Relaxed structures: Ti2Bi

Films of Ti2Bi with (100) faces were cut to different thicknesses. Each has the bulk's composition, and bare surfaces. The in-plane lattice was held at the bulk's, and all atoms relaxed.

Ti2Bi (I4/mmm), relaxed in r2SCAN+SOC:
{"group": "I4/mmm", "cell": {"a": 4.146, "c": 14.25}, "sites": [["Bi", "4e", 0, 0, 0.3522], ["Ti", "4c", 0, 0.5, 0], ["Ti", "4e", 0, 0, 0.1471]]}

The (100) surface of Ti2Bi (I4/mmm), 4.1 Å film, relaxed in r2SCAN:
12
Lattice="4.147 0 0 0 14.2664 0 0 0 15.0336" pbc="T T F"
Bi 2.074 2.203 5.972
Bi 2.074 12.063 5.972
Ti 0 0 6.239
Ti 0 7.133 6.993
Ti 2.074 4.973 7.122
Ti 2.074 9.293 7.122
Ti 0 2.16 7.911
Ti 0 12.106 7.911
Ti 2.074 0 8.04
Ti 2.074 7.133 8.795
Bi 0 4.93 9.062
Bi 0 9.336 9.062

The (100) surface of Ti2Bi (I4/mmm), 4.1 Å film, relaxed in PBEsol:
12
Lattice="4.0668 0 0 0 14.3279 0 0 0 15.0336" pbc="T T F"
Bi 2.033 2.208 5.998
Bi 2.033 12.12 5.998
Ti 0 0 6.252
Ti 0 7.164 6.996
Ti 2.033 5.015 7.066
Ti 2.033 9.313 7.066
Ti 2.033 0 8.037
Ti 0 2.149 7.968
Ti 0 12.179 7.968
Ti 2.033 7.164 8.781
Bi 0 4.956 9.036
Bi 0 9.372 9.036

The (100) surface of Ti2Bi (I4/mmm), 4.1 Å film, relaxed in r2SCAN+SOC:
12
Lattice="4.1423 0 0 0 14.266 0 0 0 15.0336" pbc="T T F"
Bi 2.071 2.202 5.974
Bi 2.071 12.064 5.974
Ti 0 0 6.245
Ti 0 7.133 6.983
Ti 2.071 4.98 7.11
Ti 2.071 9.286 7.11
Ti 0 2.153 7.923
Ti 0 12.113 7.923
Ti 2.071 0 8.051
Ti 2.071 7.133 8.789
Bi 0 4.931 9.06
Bi 0 9.335 9.06

The (100) surface of Ti2Bi (I4/mmm), 6.1 Å film, relaxed in r2SCAN:
18
Lattice="4.147 0 0 0 14.2664 0 0 0 17.0671" pbc="T T F"
Bi 2.074 2.12 6.403
Bi 2.074 12.147 6.403
Ti 0 7.133 6.453
Ti 2.074 5.115 6.595
Ti 2.074 9.151 6.595
Ti 0 0 6.922
Ti 2.074 0 8.534
Ti 0 2.31 8.534
Bi 0 5.094 8.534
Ti 2.074 7.133 8.534
Bi 0 9.173 8.534
Ti 0 11.957 8.534
Ti 0 0 10.145
Ti 2.074 5.115 10.472
Ti 2.074 9.151 10.472
Ti 0 7.133 10.614
Bi 2.074 2.12 10.664
Bi 2.074 12.147 10.664

The (100) surface of Ti2Bi (I4/mmm), 6.1 Å film, relaxed in PBEsol:
18
Lattice="4.0668 0 0 0 14.3279 0 0 0 17.0671" pbc="T T F"
Bi 2.033 2.13 6.407
Bi 2.033 12.198 6.407
Ti 0 7.164 6.535
Ti 2.033 5.135 6.602
Ti 2.033 9.193 6.602
Ti 0 0 6.942
Ti 2.033 0 8.534
Ti 0 2.312 8.534
Bi 0 5.082 8.534
Ti 2.033 7.164 8.534
Bi 0 9.246 8.534
Ti 0 12.016 8.534
Ti 0 0 10.125
Ti 2.033 5.135 10.466
Ti 0 7.164 10.532
Ti 2.033 9.193 10.466
Bi 2.033 2.13 10.66
Bi 2.033 12.198 10.66

The (100) surface of Ti2Bi (I4/mmm), 6.1 Å film, relaxed in r2SCAN+SOC:
18
Lattice="4.1423 0 0 0 14.266 0 0 0 17.0671" pbc="T T F"
Bi 2.071 2.125 6.403
Ti 0 7.133 6.45
Bi 2.071 12.141 6.403
Ti 2.071 5.126 6.591
Ti 2.071 9.14 6.591
Ti 0 0 6.93
Ti 2.071 0 8.534
Ti 0 2.304 8.534
Bi 0 5.093 8.534
Ti 2.071 7.133 8.534
Bi 0 9.173 8.534
Ti 0 11.962 8.534
Ti 0 0 10.137
Ti 2.071 5.126 10.477
Ti 2.071 9.14 10.477
Ti 0 7.133 10.617
Bi 2.071 2.125 10.664
Bi 2.071 12.141 10.664

The (100) surface of Ti2Bi (I4/mmm), 8.1 Å film, relaxed in r2SCAN:
24
Lattice="4.147 0 0 0 14.2664 0 0 0 19.1007" pbc="T T F"
Bi 2.074 2.137 6.024
Bi 2.074 12.129 6.024
Ti 0 0 6.441
Ti 0 7.133 6.944
Ti 2.074 4.934 6.988
Ti 2.074 9.332 6.988
Ti 0 2.303 8.086
Ti 0 11.964 8.086
Ti 2.074 0 8.199
Bi 0 5.031 8.917
Ti 2.074 7.133 8.93
Bi 0 9.235 8.917
Ti 0 0 10.171
Bi 2.074 2.102 10.184
Bi 2.074 12.164 10.184
Ti 0 7.133 10.902
Ti 2.074 4.831 11.015
Ti 2.074 9.436 11.015
Ti 0 2.199 12.113
Ti 0 12.067 12.113
Ti 2.074 0 12.157
Ti 2.074 7.133 12.66
Bi 0 4.996 13.077
Bi 0 9.27 13.077

The (100) surface of Ti2Bi (I4/mmm), 8.1 Å film, relaxed in PBEsol:
24
Lattice="4.0668 0 0 0 14.3279 0 0 0 19.1007" pbc="T T F"
Bi 2.033 2.136 6.019
Bi 2.033 12.192 6.019
Ti 0 0 6.435
Ti 0 7.164 7.032
Ti 2.033 4.914 7.062
Ti 2.033 9.414 7.062
Ti 0 2.344 8.071
Ti 0 11.983 8.071
Ti 2.033 0 8.178
Bi 0 5.049 8.976
Ti 2.033 7.164 8.97
Bi 0 9.279 8.976
Ti 0 0 10.131
Bi 2.033 2.115 10.125
Bi 2.033 12.213 10.125
Ti 0 7.164 10.923
Ti 2.033 4.819 11.03
Ti 2.033 9.508 11.03
Ti 0 2.25 12.039
Ti 0 12.077 12.039
Ti 2.033 0 12.069
Ti 2.033 7.164 12.666
Bi 0 5.028 13.082
Bi 0 9.3 13.082

The (100) surface of Ti2Bi (I4/mmm), 8.1 Å film, relaxed in r2SCAN+SOC:
24
Lattice="4.1423 0 0 0 14.266 0 0 0 19.1007" pbc="T T F"
Bi 2.071 2.143 6.033
Bi 2.071 12.123 6.033
Ti 0 0 6.451
Ti 0 7.133 6.935
Ti 2.071 4.957 6.975
Ti 2.071 9.309 6.975
Ti 0 2.29 8.093
Ti 0 11.976 8.093
Ti 2.071 0 8.208
Bi 0 5.028 8.906
Ti 2.071 7.133 8.924
Bi 0 9.238 8.906
Ti 0 0 10.177
Bi 2.071 2.105 10.194
Bi 2.071 12.161 10.194
Ti 0 7.133 10.893
Ti 2.071 4.843 11.008
Ti 2.071 9.423 11.008
Ti 0 2.176 12.126
Ti 0 12.09 12.126
Ti 2.071 0 12.166
Ti 2.071 7.133 12.65
Bi 0 4.99 13.067
Bi 0 9.276 13.067

The (100) surface of Ti2Bi (I4/mmm), 10.2 Å film, relaxed in r2SCAN:
30
Lattice="4.147 0 0 0 14.2664 0 0 0 21.1343" pbc="T T F"
Bi 2.074 2.094 6.319
Bi 2.074 12.172 6.319
Ti 2.074 5.066 6.632
Ti 0 7.133 6.565
Ti 2.074 9.2 6.632
Ti 0 0 6.688
Ti 0 2.17 8.413
Ti 0 12.096 8.413
Bi 0 5.017 8.54
Bi 0 9.249 8.54
Ti 2.074 0 8.575
Ti 2.074 7.133 8.559
Ti 0 0 10.567
Bi 2.074 2.128 10.567
Ti 2.074 4.988 10.567
Ti 0 7.133 10.567
Ti 2.074 9.279 10.567
Bi 2.074 12.138 10.567
Ti 2.074 0 12.559
Bi 0 5.017 12.594
Ti 2.074 7.133 12.576
Bi 0 9.249 12.594
Ti 0 2.17 12.721
Ti 0 12.096 12.721
Ti 0 0 14.446
Ti 2.074 5.066 14.503
Ti 2.074 9.2 14.503
Ti 0 7.133 14.569
Bi 2.074 2.094 14.815
Bi 2.074 12.172 14.815

The (100) surface of Ti2Bi (I4/mmm), 10.2 Å film, relaxed in PBEsol:
30
Lattice="4.0668 0 0 0 14.3279 0 0 0 21.1343" pbc="T T F"
Bi 2.033 2.111 6.378
Bi 2.033 12.217 6.378
Ti 0 7.164 6.641
Ti 0 0 6.739
Ti 2.033 5.114 6.658
Ti 2.033 9.214 6.658
Ti 0 2.207 8.484
Ti 0 12.121 8.484
Ti 2.033 0 8.589
Bi 0 5.031 8.567
Ti 2.033 7.164 8.588
Bi 0 9.297 8.567
Ti 0 0 10.567
Bi 2.033 2.127 10.567
Ti 2.033 4.971 10.567
Ti 0 7.164 10.567
Ti 2.033 9.357 10.567
Bi 2.033 12.201 10.567
Ti 2.033 0 12.545
Ti 2.033 7.164 12.546
Ti 0 2.207 12.65
Bi 0 5.031 12.567
Bi 0 9.297 12.567
Ti 0 12.121 12.65
Ti 0 0 14.395
Ti 2.033 5.114 14.476
Ti 0 7.164 14.493
Ti 2.033 9.214 14.476
Bi 2.033 2.111 14.757
Bi 2.033 12.217 14.757

The (100) surface of Ti2Bi (I4/mmm), 10.2 Å film, relaxed in r2SCAN+SOC:
30
Lattice="4.1423 0 0 0 14.266 0 0 0 21.1343" pbc="T T F"
Bi 2.071 2.102 6.318
Bi 2.071 12.164 6.318
Ti 2.071 5.085 6.624
Ti 0 7.133 6.56
Ti 2.071 9.181 6.624
Ti 0 0 6.69
Ti 0 2.157 8.42
Ti 0 12.109 8.42
Bi 0 5.014 8.538
Bi 0 9.252 8.538
Ti 2.071 0 8.574
Ti 2.071 7.133 8.559
Ti 0 0 10.567
Bi 2.071 2.132 10.567
Ti 2.071 4.997 10.567
Ti 0 7.133 10.567
Ti 2.071 9.269 10.567
Bi 2.071 12.134 10.567
Ti 2.071 0 12.561
Bi 0 5.014 12.596
Ti 2.071 7.133 12.576
Bi 0 9.252 12.596
Ti 0 2.157 12.714
Ti 0 12.109 12.714
Ti 0 0 14.444
Ti 2.071 5.085 14.51
Ti 2.071 9.181 14.51
Ti 0 7.133 14.575
Bi 2.071 2.102 14.816
Bi 2.071 12.164 14.816
